Relaxed structures: InGa3PSb3

Films of InGa3PSb3 with (010) faces were cut to different thicknesses. Each has the bulk's composition, and bare surfaces. Indices refer to the conventional cell of the ordered crystal (Cm). The in-plane lattice was held at the bulk's, and all atoms relaxed.

The (010) surface of InGa3PSb3 (P1), 4.3 Å film, relaxed in r2SCAN:
16
Lattice="7.435 0.0027 0 -2.4738 14.0825 0 0 0 15.1355" pbc="T T F"
Sb 3.479 2.399 6.076
Sb -1.348 9.549 6.072
Sb 1.044 5.973 6.242
P 3.505 13.221 6.599
Ga -1.128 7.168 7.194
Ga 3.977 0.105 7.302
Ga 1.444 3.568 7.271
In 3.922 10.836 7.337
In 5.159 3.795 7.799
Ga 2.74 7.146 7.833
Ga 0.109 0.127 7.941
Ga 0.207 10.61 7.864
P 4.742 6.18 8.536
Sb -0.193 13.014 8.894
Sb -0.111 2.507 9.063
Sb 2.242 9.44 9.06

The (010) surface of InGa3PSb3 (P1), 4.3 Å film, relaxed in PBEsol:
16
Lattice="7.4023 0.0006 0 -2.4668 14.0351 0 0 0 15.1355" pbc="T T F"
Sb 3.467 2.403 6.078
Sb -1.354 9.498 6.063
Sb 1.031 5.948 6.256
P 3.483 13.17 6.551
Ga -1.127 7.144 7.227
Ga 3.965 0.108 7.295
Ga 1.442 3.555 7.297
In 3.909 10.806 7.332
In 5.142 3.789 7.803
Ga 2.731 7.125 7.84
Ga 0.208 10.573 7.838
Ga 0.106 0.127 7.908
P 4.716 6.153 8.584
Sb -0.202 12.966 8.879
Sb -0.121 2.48 9.072
Sb 2.234 9.42 9.057

The (010) surface of InGa3PSb3 (P1), 6.4 Å film, relaxed in r2SCAN:
24
Lattice="7.435 0.0027 0 -2.4738 14.0825 0 0 0 17.2692" pbc="T T F"
Sb 3.79 2.604 6.083
Sb -1.171 9.606 6.164
Sb 1.233 6.156 6.28
P 3.678 13.365 6.499
In 3.835 10.858 6.803
Ga 4.017 0.111 6.95
Ga 1.503 3.603 6.855
Ga -1.159 7.099 7.017
Sb -0.061 2.469 8.634
In 4.759 3.557 8.635
P 4.776 6.178 8.635
Ga 2.406 6.822 8.635
Sb 2.21 9.492 8.634
Ga -0.318 10.313 8.634
Sb -0.2 13.022 8.635
Ga 4.633 13.884 8.634
Ga 4.017 0.111 10.319
Ga -1.159 7.1 10.252
Ga 1.502 3.603 10.414
In 3.834 10.859 10.466
P 3.678 13.366 10.77
Sb 1.232 6.156 10.989
Sb -1.172 9.606 11.105
Sb 3.79 2.604 11.187

The (010) surface of InGa3PSb3 (P1), 6.4 Å film, relaxed in PBEsol:
24
Lattice="7.4023 0.0006 0 -2.4668 14.0351 0 0 0 17.2692" pbc="T T F"
Sb 3.791 2.596 6.092
Sb -1.16 9.575 6.167
Sb 1.228 6.147 6.279
P 3.667 13.325 6.487
In 3.823 10.824 6.832
Ga 1.509 3.599 6.883
Ga 4.003 0.114 6.987
Ga -1.148 7.082 7.045
Sb -0.069 2.451 8.635
In 4.717 3.542 8.633
P 4.743 6.151 8.633
Ga 2.375 6.778 8.634
Sb 2.184 9.456 8.635
Ga -0.357 10.259 8.635
Sb -0.215 12.969 8.636
Ga 4.581 13.811 8.635
Ga -1.149 7.081 10.223
Ga 4.004 0.115 10.283
Ga 1.51 3.6 10.386
In 3.824 10.824 10.438
P 3.667 13.324 10.783
Sb 1.228 6.147 10.989
Sb -1.16 9.573 11.103
Sb 3.792 2.597 11.176

The (010) surface of InGa3PSb3 (P1), 8.5 Å film, relaxed in r2SCAN:
32
Lattice="7.435 0.0027 0 -2.4738 14.0825 0 0 0 19.4028" pbc="T T F"
Sb 3.722 2.584 5.951
Sb -1.149 9.583 6.058
Sb 1.224 6.138 6.336
P 3.713 13.389 6.591
In 3.96 10.889 6.93
Ga 4.052 0.172 7.006
Ga 1.532 3.592 6.974
Ga -1.112 7.169 7.146
In 4.804 3.626 8.377
Ga -0.149 10.416 8.39
Ga 2.496 6.88 8.581
Sb -0.124 13.072 8.637
P 4.821 6.204 8.693
Sb 2.314 9.545 8.713
Ga 4.721 13.944 8.657
Sb -0.063 2.519 8.753
Sb -1.3 9.56 10.649
Sb 3.551 2.503 10.689
Ga 5.958 6.903 10.745
P 3.584 13.246 10.71
Sb 1.113 6.031 10.766
Ga 1.259 13.922 10.822
Ga 1.088 3.374 11.012
In 3.567 10.668 11.026
Ga 0.124 0.128 12.256
Ga 2.815 7.213 12.396
Ga 0.295 10.633 12.429
In 5.197 3.848 12.472
P 4.949 6.348 12.811
Sb -0.013 13.179 13.066
Sb 0.088 2.542 13.345
Sb 2.485 9.625 13.452

The (010) surface of InGa3PSb3 (P1), 8.5 Å film, relaxed in PBEsol:
32
Lattice="7.4023 0.0006 0 -2.4668 14.0351 0 0 0 19.4028" pbc="T T F"
Sb 3.711 2.577 5.955
Sb -1.152 9.545 6.049
Sb 1.219 6.127 6.357
P 3.701 13.342 6.586
Ga 4.038 0.175 7.029
Ga 1.539 3.586 7.013
In 3.949 10.851 6.97
Ga -1.105 7.157 7.177
In 4.78 3.616 8.371
Ga -0.16 10.374 8.372
Ga 2.48 6.851 8.598
Sb -0.136 13.023 8.64
P 4.793 6.177 8.705
Sb 2.296 9.508 8.738
Ga 4.688 13.888 8.661
Sb -0.068 2.506 8.776
Sb -1.301 9.524 10.627
Sb 3.53 2.491 10.665
Ga 5.922 6.87 10.742
P 3.559 13.195 10.698
Sb 1.097 6.005 10.763
Ga 1.247 13.869 10.805
Ga 1.074 3.357 11.03
In 3.546 10.634 11.032
Ga 0.129 0.14 12.225
In 5.182 3.834 12.432
Ga 2.805 7.193 12.373
Ga 0.306 10.604 12.39
P 4.935 6.324 12.816
Sb -0.014 13.144 13.046
Sb 0.081 2.528 13.354
Sb 2.478 9.595 13.447

The (010) surface of InGa3PSb3 (P1), 10.7 Å film, relaxed in r2SCAN:
40
Lattice="7.435 0.0027 0 -2.4738 14.0825 0 0 0 21.5364" pbc="T T F"
Sb 3.799 2.606 5.978
Sb -1.111 9.601 6.125
Sb 1.241 6.159 6.32
P 3.744 13.433 6.634
Ga 1.574 3.611 6.891
In 3.976 10.932 6.854
Ga 4.074 0.187 7.026
Ga -1.091 7.17 7.178
In 4.844 3.631 8.438
Sb 2.309 9.538 8.546
Ga -0.16 10.402 8.499
Sb -0.021 2.521 8.631
Ga 2.503 6.89 8.579
Sb -0.124 13.073 8.644
P 4.832 6.211 8.736
Ga 4.734 13.961 8.727
Sb 3.646 2.546 10.768
Ga 1.186 3.455 10.768
Sb 1.17 6.095 10.768
Ga 5.973 6.907 10.768
Sb -1.302 9.577 10.768
In 3.561 10.7 10.768
P 3.619 13.274 10.768
Ga 1.297 13.947 10.768
P 4.832 6.211 12.801
Ga 4.734 13.961 12.81
Sb -0.021 2.521 12.905
Sb -0.124 13.073 12.892
Ga 2.503 6.89 12.958
Sb 2.309 9.538 12.99
Ga -0.16 10.402 13.037
In 4.844 3.631 13.098
Ga -1.091 7.17 14.359
Ga 4.074 0.187 14.51
Ga 1.574 3.611 14.645
In 3.976 10.932 14.683
P 3.744 13.433 14.902
Sb 1.241 6.159 15.216
Sb -1.111 9.601 15.411
Sb 3.799 2.606 15.558

The (010) surface of InGa3PSb3 (P1), 10.7 Å film, relaxed in PBEsol:
40
Lattice="7.4023 0.0006 0 -2.4668 14.0351 0 0 0 21.5364" pbc="T T F"
Sb 3.793 2.597 5.992
Sb -1.103 9.568 6.136
Sb 1.235 6.152 6.336
P 3.732 13.395 6.639
Ga 1.579 3.608 6.918
In 3.971 10.903 6.891
Ga 4.055 0.189 7.061
Ga -1.083 7.155 7.212
In 4.814 3.613 8.446
Ga -0.168 10.356 8.508
Sb -0.026 2.509 8.639
Ga 2.488 6.86 8.59
Sb 2.298 9.501 8.556
P 4.802 6.179 8.747
Sb -0.138 13.02 8.658
Ga 4.701 13.908 8.739
Sb 3.628 2.533 10.768
Ga 1.176 3.448 10.768
Sb 1.157 6.08 10.768
Ga 5.938 6.874 10.768
Sb -1.304 9.537 10.768
In 3.542 10.666 10.768
P 3.594 13.225 10.768
Ga 1.283 13.895 10.768
P 4.803 6.179 12.789
Ga 4.701 13.908 12.797
Sb -0.025 2.509 12.897
Ga 2.488 6.86 12.946
Sb -0.138 13.02 12.879
Sb 2.298 9.501 12.98
Ga -0.168 10.356 13.029
In 4.815 3.613 13.09
Ga -1.083 7.155 14.324
Ga 4.055 0.189 14.476
Ga 1.58 3.608 14.618
In 3.97 10.903 14.645
P 3.732 13.395 14.898
Sb 1.236 6.152 15.2
Sb -1.103 9.568 15.4
Sb 3.793 2.597 15.544
